Monoclinic Bi2Ti2Cr2O11 from first principles

The starting structure is that of Bi2Ti4O11 (C2/m), with the Ti on one of its sites replaced by Cr.

Method
VASP relaxed the atoms and the lattice in PBE+U, with PBE PAW potentials (O, Ti_pv, Cr_pv, Bi), a 520 eV cutoff, Gaussian smearing of 0.05 eV, U = 3.7 eV on Cr d and 6×6×6 k-points along the computed cell's own vectors. r2SCAN was run once at that geometry, with no U, from the same starting spins. Its potential for Cr has the 3p shell in the core. The spins are collinear and spin–orbit coupling is left out, so no moment has an orbital part. An atom's moment is the part within a sphere round it, so the atoms' moments needn't add up to the cell's. In a test, such moments on V to Ni lay typically 0.2 to 0.4 μB from measured ordered moments. In a test, a search of spin orders like the one below ended with antiparallel spins for three in four known antiferromagnets, and with parallel ones for seven in eight ferromagnets.

Computing times, on virtual CPUs of a shared Intel Xeon server
Method | k-points | Work | Runs | Total CPU time
PBE+U (VASP) | 6×6×6 | 1 cell of 17 atoms, relaxed | 6 | 7 h
r2SCAN (VASP) | 6×6×6 | 1 cell of 17 atoms, fixed geometry | 1 | 62 min
A total includes any relaxation, mostly from another method's geometry, and further runs for band edges, spin states, other properties or references, whose cells and meshes can differ.

In a metal, r2SCAN tends to overstate moments. The PBE+U formation energy is against the pure elements, each relaxed by the same method but with no U on Cr. It includes the fitted corrections of Wang et al. (2021) that the Materials Project uses: −0.687 eV for each O and −1.999 eV for each Cr. In a test on known compounds, such values lay typically 0.05 eV per atom from measured enthalpies, and over 0.18 in one case of ten. It doesn't show whether the crystal is stable against other compounds.

Structure
The crystal is monoclinic (C2/m). Its 17-atom cell in JSON:
{"lattice_angstrom": [[0.0, -3.8251, 0.0], [-7.2972, 1.9125, 0.0239], [-0.4339, 1.9125, -7.4547]], "species": ["O", "O", "O", "O", "O", "O", "O", "O", "O", "O", "O", "Ti", "Ti", "Cr", "Cr", "Bi", "Bi"], "fractional": [[0.7048, 0.3613, 0.0484], [0.2952, 0.6387, 0.9516], [0.6289, 0.901, 0.3567], [0.3711, 0.099, 0.6433], [0.4376, 0.5428, 0.3324], [0.5624, 0.4572, 0.6676], [0.8044, 0.8432, 0.7657], [0.1956, 0.1568, 0.2343], [0.1529, 0.7228, 0.583], [0.8471, 0.2772, 0.417], [0.5, 0.0, 0.0], [0.6253, 0.7192, 0.5315], [0.3747, 0.2808, 0.4685], [0.6628, 0.1177, 0.208], [0.3372, 0.8823, 0.792], [0.1063, 0.3644, 0.8481], [0.8937, 0.6356, 0.1519]]}

Spin moments in μB, in the same order of atoms:
PBE+U: −0.02 −0.02 −0.06 −0.06 −0.02 −0.02 −0.06 −0.06 −0.05 −0.05 −0.38 0.05 0.05 2.35 2.35 0.01 0.01
r2SCAN: −0.01 −0.01 −0.02 −0.02 −0.01 −0.01 −0.01 −0.01 −0.03 −0.03 −0.32 0.05 0.05 2.14 2.14 0.01 0.01

Results
Property | Method and value
Net spin moment of the 17-atom cell | PBE+U gives 4.00 μB, r2SCAN gives 4.00 μB
Formation energy | PBE+U gives −2.395 eV/atom
Volume | PBE+U gives 12.24 Å³ per atom

In PBE+U the state given has antiparallel spins that don't cancel, and no gap or one of under 0.1 eV. Its spins started with sizes of 0.6 μB on Ti and 4 μB on Cr. The crystal was first relaxed from a start with parallel spins, and one other pattern of signs was then tried at that geometry. The first state is the one given. The other had antiparallel spins that cancel, and lay 278 meV per atom of Cr above it. An order that wasn't tried may lie lower. The relaxation kept the symmetry of the atoms and their starting spins. Any distortions of under 0.02 Å were then averaged out.